Relaxed structures: YScAlN3

One point defect at a time was put into YScAlN3: N vacancy (next to 3 Sc and 3 Y); N vacancy (next to 3 Al and 3 Y); Sc vacancy. The perfect cell has 24 atoms. Its lattice was held, and the atoms relaxed.

A neutral N vacancy (next to 3 Sc and 3 Y) in YScAlN3 (P3m1), 24-atom cell, spin-polarized, relaxed in PBE (Quantum ESPRESSO):
{"group": "P3m1", "cell": {"a": 6.414, "c": 7.771}, "sites": [["Al", "1a", 0, 0, 0.3255], ["Al", "3d", 0.0003, 0.5001, 0.3283], ["N", "1b", "1/3", "2/3", 0.4691], ["N", "1c", "2/3", "1/3", 0.18], ["N", "3d", 0.0005, 0.5002, 0.8486], ["N", "3d", 0.1657, 0.3314, 0.1805], ["N", "3d", 0.334, 0.167, 0.4676], ["Sc", "1b", "1/3", "2/3", 0.011], ["Sc", "3d", 0.3424, 0.1712, 0.0215], ["Y", "1c", "2/3", "1/3", 0.6631], ["Y", "3d", 0.1681, 0.3363, 0.6549]]}

A neutral N vacancy (next to 3 Al and 3 Y) in YScAlN3 (P3m1), 24-atom cell, relaxed in PBE (Quantum ESPRESSO):
{"group": "P3m1", "cell": {"a": 6.414, "c": 7.771}, "sites": [["Al", "1c", "2/3", "1/3", 0.3279], ["Al", "3d", 0.175, 0.35, 0.3198], ["N", "1b", "1/3", "2/3", 0.1825], ["N", "1c", "2/3", "1/3", 0.8481], ["N", "3d", 0.1667, 0.3335, 0.8494], ["N", "3d", 0.3296, 0.1648, 0.1875], ["N", "3d", 0.5, 0.0001, 0.4698], ["Sc", "1a", 0, 0, 0.0147], ["Sc", "3d", 0.5005, 0.0011, 0.0114], ["Y", "1b", "1/3", "2/3", 0.6604], ["Y", "3d", 0.3362, 0.1681, 0.6609]]}

A neutral Sc vacancy in YScAlN3 (P3m1), 24-atom cell, spin-polarized, relaxed in PBE (Quantum ESPRESSO):
{"group": "P3m1", "cell": {"a": 6.414, "c": 7.771}, "sites": [["Al", "1c", "2/3", "1/3", 0.3319], ["Al", "3d", 0.1546, 0.3092, 0.3155], ["N", "1a", 0, 0, 0.4711], ["N", "1b", "1/3", "2/3", 0.1801], ["N", "1c", "2/3", "1/3", 0.853], ["N", "3d", 0.1787, 0.3573, 0.8379], ["N", "3d", 0.3433, 0.1716, 0.1925], ["N", "3d", 0.5047, 0.0094, 0.4705], ["Sc", "3d", 0.0031, 0.5015, 0.017], ["Y", "1b", "1/3", "2/3", 0.6373], ["Y", "3d", 0.3303, 0.1651, 0.6702]]}
